Relaxed structures: HfZrAu4

Films of HfZrAu4 with (100) faces were cut to different thicknesses. Each has the bulk's composition, and bare surfaces. Indices refer to the conventional cell of the ordered crystal (C2/m). On the tetragonal axes of the simpler crystal in which Zr and Hf aren't told apart, (100) is of the type {001}. The in-plane lattice was held at the bulk's, and all atoms relaxed.

The (100) surface of HfZrAu4 (C2/m), 4.4 Å film, relaxed in PBEsol (GPAW):
6
Lattice="3.5232 0 0 0 7.1154 0 0 0 15.9344" pbc="T T F"
Au 0 3.597 6.529
Au 0 7.071 6.529
Zr 1.762 1.777 7.967
Hf 1.762 5.334 7.967
Au 0 3.597 9.406
Au 0 7.071 9.406

The (100) surface of HfZrAu4 (C2/m), 8.7 Å film, relaxed in PBEsol (GPAW):
12
Lattice="3.5232 0 0 0 7.1154 0 0 0 20.2939" pbc="T T F"
Au 0 3.635 6.53
Au 0 7.029 6.531
Zr 1.762 1.772 7.889
Hf 1.762 5.334 7.945
Au 0 0.003 9.425
Au 0 3.548 9.421
Au 1.762 1.769 10.869
Au 1.762 5.34 10.873
Hf 0 3.554 12.348
Zr 0 0 12.405
Au 1.762 1.858 13.762
Au 1.762 5.253 13.764

The (100) surface of HfZrAu4 (C2/m), 13.1 Å film, relaxed in PBEsol (GPAW):
18
Lattice="3.5232 0 0 0 7.1154 0 0 0 24.6533" pbc="T T F"
Au 0 3.655 6.524
Au 0 7.011 6.528
Zr 1.762 1.777 7.875
Hf 1.762 5.33 7.951
Au 0 3.551 9.434
Au 0 7.113 9.437
Au 1.762 1.791 10.868
Au 1.762 5.314 10.884
Hf 0 3.553 12.327
Zr 0 7.111 12.327
Au 1.762 1.792 13.769
Au 1.762 5.316 13.786
Au 0 3.556 15.219
Au 0 7.109 15.217
Hf 1.762 1.777 16.703
Zr 1.762 5.329 16.778
Au 0 0.096 18.125
Au 0 3.452 18.13

The (100) surface of HfZrAu4 (C2/m), 17.4 Å film, relaxed in PBEsol (GPAW):
24
Lattice="3.5232 0 0 0 7.1154 0 0 0 29.0128" pbc="T T F"
Au 0 3.649 6.522
Au 0 7.016 6.525
Zr 1.762 1.777 7.882
Hf 1.762 5.33 7.952
Au 0 3.551 9.434
Au 0 7.114 9.434
Au 1.762 1.795 10.875
Au 1.762 5.313 10.883
Hf 0 3.554 12.325
Zr 0 7.11 12.317
Au 1.762 1.792 13.782
Au 1.762 5.312 13.795
Au 0 0.014 15.218
Au 0 3.534 15.231
Hf 1.762 1.772 16.688
Zr 1.762 5.331 16.696
Au 0 0.013 18.129
Au 0 3.53 18.138
Au 1.762 1.775 19.578
Au 1.762 5.327 19.578
Zr 0 3.549 21.13
Hf 0 7.111 21.061
Au 1.762 1.677 22.491
Au 1.762 5.425 22.487
